Crystal record: BaSrHf2O6 (Imm2)

BaSrHf2O6 was modelled from BaSrTi2O6 (Imm2; itself made from BaTiO3 by substitution) by replacing Ti by Hf.

VASP relaxed the cell in PBE, with PBE PAW potentials (O, Sr_sv, Ba_sv, Hf_pv), a 520 eV cutoff, Gaussian smearing of 0.02 eV. That geometry also served for the hybrid HSE06 (VASP). A copy was also relaxed with the machine-learned potential MACE-MPA-0.

Computing times, on virtual CPUs of a shared server
Method | k-points | One run
PBE (VASP) | 6×6×6 | 3.8 min on 2 CPUs
MS2 (VASP) | 6×6×6 | 13 min on 2 CPUs
HSE06 (VASP) | 3×3×3 | 3.5 min on 16 CPUs
MACE-MPA-0 | n/a | under 1 s on 1 CPU
One run is the wall time to compute the 10-atom cell from scratch, at fixed geometry with those k-points, plus any analysis of its bands, orbitals and charges, which differs between methods.

The crystal is orthorhombic (Imm2). Its primitive cell in extended XYZ format, in Å:
10
Lattice="-2.9469 2.9443 4.1477 -2.9469 -2.9443 -4.1477 2.9469 -2.9443 4.1477" pbc="T T T"
O -1.452 1.431 6.007
O -1.452 -1.431 6.007
O -2.747 0 0
O -1.452 1.431 2.288
O -1.452 -1.431 2.288
O -0.377 -2.944 0
Hf -0.027 -2.944 2.072
Hf -2.974 0 2.075
Sr -0.068 0 4.148
Ba -0.022 0 0

Band gap (eV): PBE gives 3.85, HSE06 gives 5.35
Formation energy (eV/atom): PBE gives −3.382, MACE-MPA-0 gives −3.530
Volume per atom (Å³): PBE gives 14.40, MACE-MPA-0 gives 14.43
Harmonic-mean electron mass (m_e): PBE gives 0.558

In PBE the gap is nearly direct; the valence edge is mainly O p; the conduction edge is mainly Hf d. In Quantum ESPRESSO, PBE gives a harmonic-mean electron mass of 0.604 m_e.

At 0 K, MACE-MPA-0 finds a vibration that is very soft or unstable.